Relaxed structures: AgInSe2

The amount of Ca in AgInSe2 was varied, by putting it in place of one In atom in cells of 28 and 16 atoms. In each cell the atoms and the lattice relaxed.

AgInSe2 (R-3m), relaxed in r2SCAN+SOC:
{"group": "R-3m", "cell": {"a": 3.963, "c": 19.911}, "sites": [["Ag", "3a", 0, 0, 0], ["In", "3b", 0, 0, 0.5], ["Se", "6c", 0, 0, 0.2463]]}

Ca substituting for In in AgInSe2 (R-3m), 14.3% Ca, relaxed in r2SCAN:
{"group": "R-3", "cell": {"a": 10.571, "c": 19.699}, "sites": [["Ag", "3a", 0, 0, 0], ["Ag", "18f", 0.0506, 0.2357, 0.6651], ["Ca", "3b", 0, 0, 0.5], ["In", "18f", 0.0458, 0.2378, 0.1672], ["Se", "6c", 0, 0, 0.2464], ["Se", "18f", 0.0419, 0.2336, 0.9124], ["Se", "18f", 0.046, 0.2513, 0.4162]]}

Ca substituting for In in AgInSe2 (R-3m), 14.3% Ca, relaxed in PBEsol:
{"group": "R-3", "cell": {"a": 10.494, "c": 19.232}, "sites": [["Ag", "3b", 0, 0, 0.5], ["Ag", "18f", 0.0509, 0.815, 0.1647], ["Ca", "3a", 0, 0, 0], ["In", "18f", 0.0447, 0.8078, 0.6673], ["Se", "6c", 0, 0, 0.2499], ["Se", "18f", 0.0413, 0.8084, 0.4152], ["Se", "18f", 0.0455, 0.7948, 0.9135]]}

Ca substituting for In in AgInSe2 (R-3m), 14.3% Ca, relaxed in r2SCAN+SOC:
{"group": "R-3", "cell": {"a": 10.572, "c": 19.688}, "sites": [["Ag", "3b", 0, 0, 0.5], ["Ag", "18f", 0.0507, 0.815, 0.1651], ["Ca", "3a", 0, 0, 0], ["In", "18f", 0.0458, 0.808, 0.6672], ["Se", "6c", 0, 0, 0.2535], ["Se", "18f", 0.0418, 0.8083, 0.4124], ["Se", "18f", 0.046, 0.7947, 0.9162]]}

Ca substituting for In in AgInSe2 (R-3m), 14.3% Ca, relaxed in HSE06:
{"group": "R-3", "cell": {"a": 10.558, "c": 19.834}, "sites": [["Ag", "3b", 0, 0, 0.5], ["Ag", "18f", 0.0504, 0.8149, 0.1646], ["Ca", "3a", 0, 0, 0], ["In", "18f", 0.0457, 0.8077, 0.6675], ["Se", "6c", 0, 0, 0.2545], ["Se", "18f", 0.0408, 0.8079, 0.4109], ["Se", "18f", 0.0458, 0.7926, 0.9172]]}

Ca substituting for In in AgInSe2 (R-3m), 25% Ca, relaxed in r2SCAN:
{"group": "R-3", "cell": {"a": 8.078, "c": 19.52}, "sites": [["Ag", "3a", 0, 0, 0], ["Ag", "9e", 0, 0.5, 0], ["Ca", "3b", 0, 0, 0.5], ["In", "9d", 0, 0.5, 0.5], ["Se", "6c", 0, 0, 0.2461], ["Se", "18f", 0.0098, 0.5282, 0.7498]]}

Ca substituting for In in AgInSe2 (R-3m), 25% Ca, relaxed in PBEsol:
{"group": "R-3", "cell": {"a": 8.001, "c": 19.134}, "sites": [["Ag", "3a", 0, 0, 0], ["Ag", "9e", 0, 0.5, 0], ["Ca", "3b", 0, 0, 0.5], ["In", "9d", 0, 0.5, 0.5], ["Se", "6c", 0, 0, 0.2484], ["Se", "18f", 0.0076, 0.5259, 0.7469]]}

Ca substituting for In in AgInSe2 (R-3m), 25% Ca, relaxed in r2SCAN+SOC:
{"group": "R-3", "cell": {"a": 8.081, "c": 19.497}, "sites": [["Ag", "3a", 0, 0, 0], ["Ag", "9e", 0, 0.5, 0], ["Ca", "3b", 0, 0, 0.5], ["In", "9d", 0, 0.5, 0.5], ["Se", "6c", 0, 0, 0.2464], ["Se", "18f", 0.01, 0.5281, 0.7499]]}
